Computed properties of PbSiGe2 (C2/m)

This crystal was derived from SnSiGe2 (C2/m; itself made from Ge by substitution) by replacing Sn by Pb.

Method
Structure relaxed by r2SCAN in a DFT program. Relaxed separately: PBEsol, the machine-learned potential PET-OMAD-S and the hybrid HISS.

Computing times, on virtual CPUs of a shared AMD EPYC server
Method | k-points | One run
r2SCAN | 9×9×5 | 2.2 min on 1 CPU
PBEsol | 9×9×5 | 88 s on 1 CPU
r2SCAN+rVV10 | 9×9×5 | 87 s on 1 CPU
HISS | 9×9×5 | 98 s on 12 CPUs
HSE06 | 9×9×5 | 98 s on 12 CPUs
PET-OMAD-S | n/a | under 1 s on 1 CPU
One run is the wall time to compute the 8-atom cell from scratch, at fixed geometry with those k-points, plus any analysis of its bands, orbitals and charges, which differs between methods.

HISS tends to make a metal's bands too wide and its moments too large, so a GGA is often nearer to measurement. HISS is a doubly range-separated hybrid on PBE, with exact exchange only at middle range. The density of states is a broadened average over interpolated bands, and can be 20% or more from the value at the Fermi level itself.

Structure
Monoclinic, C2/m (No. 12), with a = 13.980 Å, b = 4.146 Å, c = 7.300 Å, β = 99.5°
Si 4i (0.1400, 0, 0.715)
Ge 4i (0.4109, 0, 0.455), 4i (0.0883, 0, 0.012)
Pb 4i (0.6650, 0, 0.222)

Properties
Property | Method and value
Formation energy (eV/atom) | r2SCAN gives 0.185, PBEsol gives 0.207, PET-OMAD-S gives 0.199
Volume per atom (Å³) | r2SCAN gives 26.08, PBEsol gives 25.94, PET-OMAD-S gives 25.95, HISS gives 25.38
Bulk modulus (GPa) | PBEsol gives 55, PET-OMAD-S gives 53
Density of states at E_F (states/eV per atom) | r2SCAN gives 0.06, PBEsol gives 0.09
Shear modulus (GPa) | PBEsol gives 31, PET-OMAD-S gives 24
Debye temperature from elasticity (K) | PBEsol gives 252, PET-OMAD-S gives 224
Highest phonon at Γ (cm⁻¹) | r2SCAN gives 375, PBEsol gives 367, PET-OMAD-S gives 358

It has no band gap in r2SCAN. It has none in HSE06 either.

Stability
At 0 K, r2SCAN finds no imaginary vibration at the zone centre. In r2SCAN it is unstable against its elements.